CsSiTe3 (P-1)

CsSiTe3 was modelled from CsSnSe3 (P-1) by replacing Sn by Si, then replacing Se by Te.

How was it computed?
The geometry is from HSE06 (our DFT code, 420 eV cutoff) under symmetry constraints. Values from r2SCAN (our DFT code), the hybrid HISS+SOC (our DFT code) and the machine-learned potential PET-OMat-S+D3(BJ) follow a separate relaxation.

Computing times, on virtual CPUs of a shared AMD EPYC server
Method | k-points | One run
HSE06 (our DFT code) | 5×4×4 | 60 s on 6 CPUs
r2SCAN (our DFT code) | 5×4×4 | 2.2 min on 1 CPU
r2SCAN+D3(BJ) (VASP) | 5×4×4 | not given
r2SCAN-L (VASP) | 5×4×4 | not given
HISS+SOC (our DFT code) | 3×2×2 | 2.5 min on 4 CPUs
PET-OMat-S+D3(BJ) | n/a | under 1 s on 1 CPU
One run is the wall time to compute the 10-atom cell from scratch, at fixed geometry with those k-points, plus any analysis of its bands, orbitals and charges, which differs between methods. Semilocal runs correct the energies, forces and stresses of HISS+SOC (our DFT code) for a coarse k-mesh, and a single run's time leaves them out.

HISS is a doubly range-separated hybrid on PBE, with exact exchange only at middle range.

Where are the atoms?
The crystal is triclinic (P-1). Its primitive cell in extended XYZ format, in Å:
10
Lattice="7.4076 0.2876 0.2727 -2.0772 8.1401 -0.0428 -3.3897 -2.6681 6.7191" pbc="T T T"
Te -1.97 3.165 4.476
Te 3.911 2.595 2.473
Te -0.317 5.023 1.417
Te 2.258 0.736 5.532
Te -1.211 -0.51 6.142
Te 3.152 6.27 0.807
Si -2.85 1.309 5.981
Si 4.791 4.451 0.968
Cs 0.031 0.639 2.312
Cs 1.91 5.12 4.637

Si has 4 Te at 2.45 to 2.56 Å.

What does the calculation predict?
Property | HSE06 | r2SCAN | HISS+SOC | PET-OMat-S+D3(BJ)
Band gap (eV) | 1.81 | 1.40 | 2.01 | n/a
Formation energy (eV/atom) | −0.548 | −0.570 | n/a | −0.436
Volume per atom (Å³) | 41.74 | 40.93 | 41.22 | 37.80
Bulk modulus (GPa) | n/a | n/a | 10 | 14
Harmonic-mean electron mass (m_e) | n/a | n/a | 0.529 | n/a
Shear modulus (GPa) | n/a | n/a | 6 | 6
Debye temperature from elasticity (K) | n/a | n/a | 114 | 114
Highest TO phonon at Γ (cm⁻¹) | 403 | 391 | 415 | 377

What is known of its stability?
At 0 K, HSE06 finds no imaginary vibration at the zone centre.